Relaxed structures: Sr2TaSnO6

In Sr2TaSnO6, every Ta atom was replaced by Ti, Hf or Pb. Each began in the structure of Sr2TaSnO6, and the atoms and the lattice relaxed within its symmetry.

Sr2TaSnO6 (P4/mmm), unstable to distortion according to a learned potential, relaxed in PBEsol (VASP):
{"group": "P4/mmm", "cell": {"a": 4.063, "c": 8.21}, "sites": [["O", "2e", 0, 0.5, 0.5], ["O", "2f", 0, 0.5, 0], ["O", "2g", 0, 0, 0.2582], ["Sn", "1a", 0, 0, 0], ["Sr", "2h", 0.5, 0.5, 0.2464], ["Ta", "1b", 0, 0, 0.5]]}
